Relaxed structures from a DFT study of Pd on In's site in In2O3 (Ia-3); S6-symmetric In site

They can include metastable forms, forms that only their symmetry keeps from distorting, and reference structures, such as a clean host or a free molecule. Many lattices were held, and may come from another functional.

A supercell with the defect (31 In, 48 O and 1 Pd atoms, charge +1), relaxed in r2SCAN:
80
Lattice="0 0 -10.1756 0 10.1756 0 10.1756 0 0" pbc="T T T"
In 7.642 2.188 -10.157
In 2.536 2.884 -10.15
O 8.856 8.89 -9.299
O 3.677 1.351 -9.219
O 6.528 3.746 -9.2
O 1.427 6.458 -9.204
O 9.299 1.32 -8.89
O 1.285 9.299 -8.856
O 0.957 3.677 -8.824
O 8.825 6.109 -8.761
O 6.059 6.535 -8.843
O 4.067 8.761 -8.825
O 6.458 0.972 -8.749
O 3.74 4.119 -8.744
In 5.098 2.556 -7.97
In 0.018 7.642 -7.988
In 2.884 0.025 -7.64
In 2.206 5.097 -7.62
In 7.291 5.105 -7.632
In 7.988 10.157 -7.642
In 0.025 2.535 -7.292
In 5.07 7.632 -7.291
O 1.352 0.957 -6.499
O 8.843 4.117 -6.535
O 3.743 6.066 -6.508
O 9.204 8.749 -6.457
O 6.429 9.2 -6.528
O 4.12 1.431 -6.436
O 6.066 3.668 -6.433
O 0.975 6.528 -6.429
O 8.761 1.351 -6.109
O 1.431 3.739 -6.056
O 6.508 6.433 -6.065
O 3.64 8.843 -6.059
In 0 0 -5.088
In 5.088 0 -5.088
In 2.556 2.206 -5.078
In 7.632 2.885 -5.105
In 0 5.088 -5.088
In 5.088 5.088 -5.088
In 2.543 7.291 -5.07
In 7.62 7.97 -5.097
O 6.535 1.332 -4.116
O 3.668 3.743 -4.11
O 8.745 6.436 -4.119
O 1.415 8.825 -4.066
O 0.972 1.426 -3.718
O 9.201 3.648 -3.746
O 6.433 4.11 -3.668
O 4.11 6.508 -3.743
O 6.056 8.744 -3.739
O 8.824 9.219 -3.677
O 3.746 0.975 -3.648
O 1.332 6.059 -3.64
In 5.105 2.543 -2.885
In 10.15 7.64 -2.884
In 7.97 5.078 -2.555
In 2.188 0.018 -2.534
In 2.885 5.07 -2.543
In 7.292 10.15 -2.535
In 10.158 2.534 -2.187
In 5.078 7.62 -2.206
O 6.109 1.414 -1.351
O 1.351 4.066 -1.414
O 6.436 6.056 -1.431
O 9.219 6.499 -1.351
O 3.718 9.204 -1.426
O 8.89 0.877 -1.32
O 4.117 3.64 -1.332
O 0.877 8.856 -1.285
O 8.749 3.718 -0.972
O 3.648 6.429 -0.975
O 6.499 8.824 -0.957
O 1.32 1.285 -0.877
Pd 0 0 0
In 5.088 0 0
In 0 5.088 0
In 5.088 5.088 0
In 7.64 7.292 -0.025
In 2.534 7.988 -0.018

A supercell with the defect (63 In, 96 O and 1 Pd atoms, charge +1), relaxed in r2SCAN:
160
Lattice="-10.1756 -10.1756 0 -10.1756 0 -10.1756 0 -10.1756 -10.1756" pbc="T T T"
O -11.493 -11.462 -19.474
O -14.282 -13.823 -19.016
O -16.613 -16.234 -18.921
In -13.06 -15.252 -17.811
In -12.361 -10.197 -17.816
In -15.269 -12.722 -17.463
In -10.151 -7.644 -17.467
O -16.61 -14.288 -16.687
O -13.915 -11.152 -16.699
O -8.827 -9.22 -16.691
O -16.235 -18.92 -16.613
O -14.288 -16.686 -16.61
O -11.147 -11.607 -16.64
O -11.594 -8.829 -16.284
O -18.92 -16.613 -16.234
O -13.841 -13.92 -16.237
In -12.722 -17.463 -15.269
In -15.266 -15.266 -15.266
In -17.811 -13.061 -15.251
In -12.724 -12.382 -15.266
In -10.174 -10.181 -15.267
In -7.625 -7.976 -15.256
O -13.823 -19.016 -14.282
O -16.686 -16.61 -14.288
O -11.601 -13.92 -14.295
O -8.753 -11.524 -14.292
O -13.83 -8.834 -14.303
O -11.151 -16.699 -13.915
O -16.237 -13.841 -13.92
O -14.295 -11.601 -13.92
O -11.522 -11.148 -13.855
O -9.206 -8.754 -13.925
O -11.145 -6.519 -13.927
O -13.92 -16.237 -13.84
O -19.016 -14.282 -13.823
O -8.834 -14.303 -13.83
O -6.425 -9.206 -13.833
In -15.252 -17.811 -13.061
In -10.176 -12.724 -13.062
In -17.463 -15.269 -12.722
In -12.382 -15.266 -12.724
In -13.063 -10.176 -12.724
In -7.974 -10.179 -12.718
In -2.884 -10.2 -12.707
In -12.375 -5.095 -12.726
In -10.197 -17.816 -12.361
In -15.266 -12.724 -12.382
In -5.095 -12.726 -12.376
In -10.173 -7.633 -12.377
O -8.829 -16.284 -11.594
O -13.92 -14.295 -11.601
O -16.64 -11.148 -11.607
O -6.426 -11.146 -11.597
O -11.52 -9.206 -11.605
O -8.827 -6.059 -11.598
O -11.462 -19.474 -11.493
O -11.148 -13.855 -11.523
O -9.205 -11.605 -11.52
O -19.474 -11.492 -11.462
O -14.293 -8.753 -11.524
O -4.067 -8.758 -11.522
O -6.048 -6.522 -11.517
O -11.132 -3.66 -11.525
O -16.699 -13.915 -11.152
O -11.607 -16.64 -11.147
O -6.519 -13.927 -11.145
O -13.855 -11.522 -11.148
O -3.659 -11.524 -11.132
O -8.746 -8.832 -11.146
O -11.597 -6.426 -11.146
In -7.644 -17.467 -10.151
In -10.181 -15.267 -10.174
In -12.724 -13.063 -10.176
In -17.816 -12.361 -10.197
In -7.633 -12.377 -10.173
In -15.267 -10.174 -10.181
In -10.176 -10.176 -10.176
In -5.084 -10.177 -10.17
In -12.718 -7.974 -10.179
In -2.535 -7.99 -10.154
In -7.627 -7.289 -10.175
In -10.17 -5.084 -10.177
In -5.088 -5.088 -10.176
In -12.707 -2.884 -10.2
O -8.754 -13.925 -9.205
O -11.605 -11.52 -9.206
O -16.692 -8.827 -9.219
O -6.496 -8.829 -9.204
O -13.833 -6.425 -9.206
O -3.652 -6.437 -9.2
O -8.745 -3.712 -9.204
O -0.877 -8.859 -8.889
O -8.89 -0.878 -8.858
O -9.219 -16.692 -8.827
O -11.524 -14.292 -8.753
O -14.303 -13.829 -8.834
O -16.284 -11.594 -8.829
O -6.058 -11.598 -8.827
O -13.925 -9.205 -8.754
O -11.146 -8.746 -8.832
O -9.203 -6.496 -8.829
O -6.431 -6.057 -8.75
O -11.522 -4.068 -8.757
O -8.831 -11.146 -8.746
O -3.712 -9.203 -8.744
In -10.179 -12.718 -7.974
In -15.256 -7.625 -7.975
In -5.085 -7.627 -7.969
In -10.154 -2.535 -7.99
In -7.976 -15.256 -7.625
In -17.467 -10.151 -7.644
In -12.377 -10.172 -7.633
In -7.289 -10.175 -7.627
In -7.969 -5.085 -7.627
In -2.888 -5.082 -7.629
In -10.175 -7.627 -7.289
In -5.1 -2.54 -7.291
O -13.926 -11.145 -6.519
O -8.829 -9.203 -6.496
O -1.335 -6.07 -6.528
O -11.517 -6.048 -6.521
O -6.431 -4.114 -6.511
O -9.206 -13.833 -6.425
O -11.146 -11.598 -6.426
O -6.057 -8.75 -6.431
O -4.114 -6.511 -6.431
O -9.2 -3.652 -6.437
O -11.598 -8.827 -6.059
O -8.75 -6.431 -6.056
O -3.665 -3.741 -6.063
O -6.528 -1.335 -6.07
O -6.522 -11.517 -6.048
In -12.726 -12.375 -5.095
In -10.177 -10.17 -5.084
In -5.088 -10.176 -5.088
In -7.627 -7.969 -5.085
In -2.54 -7.291 -5.1
In -10.176 -5.088 -5.088
In -5.085 -5.085 -5.086
In 0 -5.088 -5.088
In -7.629 -2.888 -5.082
In -5.088 0 -5.088
O -8.758 -11.522 -4.067
O -6.511 -6.431 -4.114
O -1.431 -3.739 -4.117
O -11.524 -11.132 -3.66
O -6.437 -9.2 -3.652
O -9.204 -8.744 -3.712
O -3.741 -6.063 -3.665
O -6.063 -3.665 -3.742
O -4.117 -1.431 -3.739
In -10.201 -12.707 -2.884
In -5.082 -7.629 -2.888
In -7.99 -10.154 -2.535
In -7.291 -5.1 -2.54
O -3.739 -4.117 -1.431
O -6.069 -6.528 -1.335
O -8.858 -8.889 -0.878
In -5.088 -5.088 0
Pd 0 0 0

A supercell with the defect (31 In, 48 O and 1 Pd atoms, charge +1), relaxed in HSE06:
80
Lattice="0 0 -10.1514 0 10.1514 0 10.1514 0 0" pbc="T T T"
In 7.625 2.178 -10.135
In 2.529 2.878 -10.124
O 8.842 8.877 -9.285
O 3.671 1.35 -9.195
O 6.512 3.735 -9.177
O 1.421 6.446 -9.181
O 9.285 1.31 -8.877
O 0.956 3.671 -8.801
O 6.046 6.519 -8.822
O 4.053 8.744 -8.802
O 1.274 9.285 -8.842
O 6.446 0.97 -8.73
O 3.73 4.109 -8.725
O 8.802 6.098 -8.744
In 5.087 2.55 -7.952
In 0.016 7.625 -7.973
In 2.878 0.027 -7.622
In 2.199 5.087 -7.601
In 7.273 5.093 -7.615
In 7.973 10.135 -7.625
In 0.027 2.529 -7.274
In 5.059 7.615 -7.272
O 1.35 0.956 -6.48
O 8.822 4.105 -6.519
O 3.733 6.053 -6.492
O 6.416 9.177 -6.512
O 4.109 1.427 -6.422
O 6.053 3.66 -6.418
O 0.974 6.512 -6.416
O 9.181 8.73 -6.446
O 8.744 1.349 -6.098
O 6.492 6.418 -6.053
O 1.427 3.73 -6.043
O 3.633 8.822 -6.046
In 0 0 -5.076
In 5.076 0 -5.076
In 2.55 2.199 -5.065
In 7.615 2.879 -5.093
In 0 5.076 -5.076
In 5.076 5.076 -5.076
In 2.537 7.273 -5.059
In 7.601 7.952 -5.087
O 6.519 1.33 -4.105
O 3.66 3.733 -4.098
O 8.725 6.422 -4.109
O 1.408 8.802 -4.053
O 0.97 1.421 -3.705
O 9.177 3.639 -3.735
O 6.418 4.098 -3.66
O 4.098 6.492 -3.733
O 6.043 8.725 -3.73
O 8.801 9.195 -3.671
O 3.735 0.974 -3.639
O 1.33 6.046 -3.633
In 5.093 2.537 -2.879
In 10.124 7.622 -2.878
In 7.952 5.065 -2.55
In 2.178 0.016 -2.527
In 2.879 5.059 -2.537
In 7.274 10.124 -2.529
In 10.135 2.527 -2.178
In 5.065 7.601 -2.199
O 1.349 4.053 -1.408
O 6.422 6.043 -1.427
O 9.195 6.48 -1.35
O 3.705 9.181 -1.421
O 8.877 0.867 -1.31
O 6.098 1.408 -1.349
O 4.105 3.633 -1.33
O 0.867 8.842 -1.274
O 8.73 3.705 -0.97
O 3.639 6.416 -0.974
O 6.48 8.801 -0.956
O 1.31 1.274 -0.867
Pd 0 0 0
In 5.076 0 0
In 0 5.076 0
In 5.076 5.076 0
In 7.622 7.274 -0.027
In 2.527 7.973 -0.016

A supercell with the defect (31 In, 48 O and 1 Pd atoms, charge +1), relaxed in PBEsol:
80
Lattice="0 0 -10.1698 0 10.1698 0 10.1698 0 0" pbc="T T T"
In 7.639 2.183 -10.15
In 2.533 2.882 -10.144
O 8.861 8.889 -9.298
O 3.676 1.351 -9.213
O 6.523 3.744 -9.194
O 1.426 6.453 -9.198
O 9.298 1.309 -8.889
O 1.281 9.298 -8.861
O 0.957 3.676 -8.819
O 8.82 6.109 -8.758
O 6.057 6.53 -8.838
O 4.061 8.758 -8.82
O 6.453 0.972 -8.744
O 3.737 4.115 -8.741
In 5.095 2.554 -7.967
In 0.02 7.639 -7.987
In 2.882 0.025 -7.637
In 2.203 5.095 -7.616
In 7.285 5.103 -7.628
In 7.987 10.15 -7.639
In 0.025 2.533 -7.288
In 5.067 7.628 -7.285
O 1.351 0.957 -6.494
O 8.838 4.112 -6.53
O 3.74 6.063 -6.502
O 9.198 8.744 -6.453
O 6.426 9.194 -6.523
O 4.115 1.429 -6.433
O 6.063 3.668 -6.429
O 0.976 6.523 -6.426
O 8.758 1.35 -6.109
O 1.429 3.737 -6.054
O 6.502 6.429 -6.063
O 3.639 8.838 -6.057
In 0 0 -5.085
In 5.085 0 -5.085
In 2.554 2.203 -5.075
In 7.628 2.885 -5.103
In 0 5.085 -5.085
In 5.085 5.085 -5.085
In 2.542 7.285 -5.067
In 7.616 7.967 -5.095
O 6.53 1.332 -4.112
O 3.668 3.74 -4.107
O 8.741 6.433 -4.115
O 1.412 8.82 -4.061
O 0.972 1.426 -3.717
O 9.194 3.647 -3.744
O 6.429 4.107 -3.668
O 4.107 6.502 -3.74
O 6.054 8.741 -3.737
O 8.819 9.213 -3.676
O 3.744 0.976 -3.647
O 1.332 6.057 -3.639
In 5.103 2.542 -2.885
In 10.144 7.637 -2.882
In 7.967 5.075 -2.554
In 2.183 0.02 -2.53
In 2.885 5.067 -2.542
In 7.288 10.144 -2.533
In 10.15 2.53 -2.183
In 5.075 7.616 -2.203
O 1.35 4.061 -1.412
O 6.433 6.054 -1.429
O 9.213 6.494 -1.351
O 3.717 9.198 -1.426
O 8.889 0.872 -1.309
O 6.109 1.412 -1.35
O 4.112 3.639 -1.332
O 0.872 8.861 -1.281
O 8.744 3.717 -0.972
O 3.647 6.426 -0.976
O 6.494 8.819 -0.957
O 1.309 1.281 -0.872
Pd 0 0 0
In 5.085 0 0
In 0 5.085 0
In 5.085 5.085 0
In 7.637 7.288 -0.025
In 2.53 7.987 -0.02
